Relaxed structures: MoB2

In MoB2, every Mo atom was replaced by Mn, Nb or Ta. Each began in the structure of MoB2, and the atoms and the lattice relaxed within its symmetry.

MoB2 (R-3m), relaxed in r2SCAN (VASP):
{"group": "R-3m", "cell": {"a": 3.016, "c": 20.886}, "sites": [["B", "6c", 0, 0, 0.1816], ["B", "6c", 0, 0, 0.3322], ["Mo", "6c", 0, 0, 0.0756]]}

MnB2 (R-3m), relaxed in r2SCAN (VASP):
{"group": "R-3m", "cell": {"a": 2.93, "c": 18.181}, "sites": [["B", "6c", 0, 0, 0.185], ["B", "6c", 0, 0, 0.3295], ["Mn", "6c", 0, 0, 0.0725]]}

MnB2 (R-3m), relaxed in PBEsol (VASP):
{"group": "R-3m", "cell": {"a": 2.922, "c": 18.145}, "sites": [["B", "6c", 0, 0, 0.1854], ["B", "6c", 0, 0, 0.3295], ["Mn", "6c", 0, 0, 0.0726]]}

TaB2 (R-3m), relaxed in PBEsol (VASP):
{"group": "R-3m", "cell": {"a": 3.037, "c": 21.759}, "sites": [["B", "6c", 0, 0, 0.1802], ["B", "6c", 0, 0, 0.3341], ["Ta", "6c", 0, 0, 0.0764]]}

NbB2 (R-3m), held on the lattice of MoB2, relaxed in r2SCAN (VASP):
{"group": "R-3m", "cell": {"a": 3.016, "c": 20.886}, "sites": [["B", "6c", 0, 0, 0.1804], ["B", "6c", 0, 0, 0.3341], ["Nb", "6c", 0, 0, 0.0754]]}

NbB2 (R-3m), held on the lattice of MoB2, relaxed in PBEsol (VASP):
{"group": "R-3m", "cell": {"a": 3.003, "c": 20.799}, "sites": [["B", "6c", 0, 0, 0.1807], ["B", "6c", 0, 0, 0.334], ["Nb", "6c", 0, 0, 0.0753]]}
